Mg4CdS5 (I-4m2)

The starting structure is that of CdZn4Se5 (I-4m2), with Se replaced by S and Zn replaced by Mg.

PBEsol: plane-wave DFT (VASP), gave the structure
HSE06: hybrid DFT (VASP), at the PBEsol geometry
PET-OMAD-S+D3(BJ): machine-learned potential, relaxed for itself

Computing times, on virtual CPUs of a shared server
Method | k-points | One run
PBEsol (VASP) | 6×6×6 | 2.4 min on 1 CPU
HSE06 (VASP) | 3×3×3 | 2.5 min on 4 CPUs
PET-OMAD-S+D3(BJ) | n/a | under 1 s on 1 CPU
One run is the wall time to compute the 10-atom cell from scratch, at fixed geometry with those k-points, plus any analysis of its bands, orbitals and charges, which differs between methods.

The formation energy's elemental references include the S8 molecule.

Tetragonal, I-4m2 (No. 119), with a = 4.029 Å, c = 28.293 Å
Mg 4e (0, 0, 0.1023), 4e (0, 0, 0.2992)
S 2c (0, 1/2, 1/4), 4f (1/2, 0, 0.1515), 4f (0, 1/2, 0.0535)
Cd 2b (0, 0, 1/2)

Mg has 4 S at 2.44 to 2.45 Å; Cd has 4 S at 2.52 Å.

Property | PBEsol | HSE06 | PET-OMAD-S+D3(BJ)
Band gap (eV) | 2.60 | 3.83 | n/a
Formation energy (eV/atom) | −1.253 | n/a | −1.330
Volume per atom (Å³) | 22.96 | n/a | 22.29
Bulk modulus (GPa) | 59 | n/a | 60
Harmonic-mean electron mass (m_e) | 0.245 | n/a | n/a
Harmonic-mean hole mass (m_e) | 0.73 | n/a | n/a
Shear modulus (GPa) | 18 | n/a | 16
Debye temperature from elasticity (K) | 305 | n/a | 288
Highest TO phonon at Γ (cm⁻¹) | 401 | n/a | 411

In PBEsol the gap is direct; the valence edge is mainly S p.

At 0 K, PBEsol finds no imaginary vibration at the zone centre.